Monoclinic Cd3Be3SSe5 from first principles

Cd3Be3SSe5 was derived from Cd3Zn3SSe5 (Cm; itself made from CdSe by substitution) by replacing Zn by Be.

How was it computed?
The geometry is from HSE06 (VASP, 450 eV cutoff) under symmetry constraints. Values from r2SCAN (VASP) and the machine-learned potential MACE-MPA-0 follow a separate relaxation.

Computing times, on virtual CPUs of a shared Intel Xeon server
Method | k-points | One run
HSE06 (VASP) | 3×2×3 | 7.4 min on 8 CPUs
r2SCAN (VASP) | 7×4×7 | 3.8 min on 8 CPUs
TM (VASP) | 7×4×7 | 6.8 min on 4 CPUs
B3LYP (VASP) | 4×2×4 | 6.8 min on 16 CPUs
G0W0@r2SCAN (VASP) | 3×2×3 | 13 min on 16 CPUs
MACE-MPA-0 | n/a | under 1 s on 1 CPU
One run is the wall time to compute the 12-atom cell from scratch, at fixed geometry with those k-points, plus any analysis of its bands, orbitals and charges, which differs between methods. Semilocal runs correct the energies, forces and stresses of HSE06 (VASP) for a coarse k-mesh, and a single run's time leaves them out.

The formation energy's elemental references include the S8 molecule. The HSE06 k-mesh is coarse, which can put its gap about 0.1 eV off.

Where are the atoms?
data_Cd3Be3SSe5
_symmetry_space_group_name_H-M 'Cm'
_symmetry_Int_Tables_number 8
_cell_length_a 21.13
_cell_length_b 3.891
_cell_length_c 6.422
_cell_angle_alpha 90
_cell_angle_beta 90
_cell_angle_gamma 90
loop_
_atom_site_label
_atom_site_fract_x
_atom_site_fract_y
_atom_site_fract_z
S1 0.7818 0 0.9007
Be1 0.4559 0 0.4967
Be2 0.101 0 0.4947
Be3 0.5544 0 0.9878
Se1 0.4603 0 0.8441
Se2 0.9034 0 0.4102
Se3 0.2029 0 0.4008
Se4 0.0973 0 0.8538
Se5 0.5546 0 0.3565
Cd1 0.8955 0 0.0054
Cd2 0.78 0 0.5094
Cd3 0.2129 0 0.9951

What is known of its stability?
At 0 K, MACE-MPA-0 finds no imaginary vibration in a supercell of 48 atoms.

What does the calculation predict?
Band gap (eV): HSE06 gives 2.55, r2SCAN gives 2.03
Formation energy (eV/atom): HSE06 gives −0.762, r2SCAN gives −0.776, MACE-MPA-0 gives −0.646
Volume per atom (Å³): HSE06 gives 22.00, r2SCAN gives 22.10, MACE-MPA-0 gives 22.59
Bulk modulus (GPa): MACE-MPA-0 gives 59

In HSE06 the gap is direct; the valence edge is mainly Se p; the conduction edge is mainly Cd s and Se s.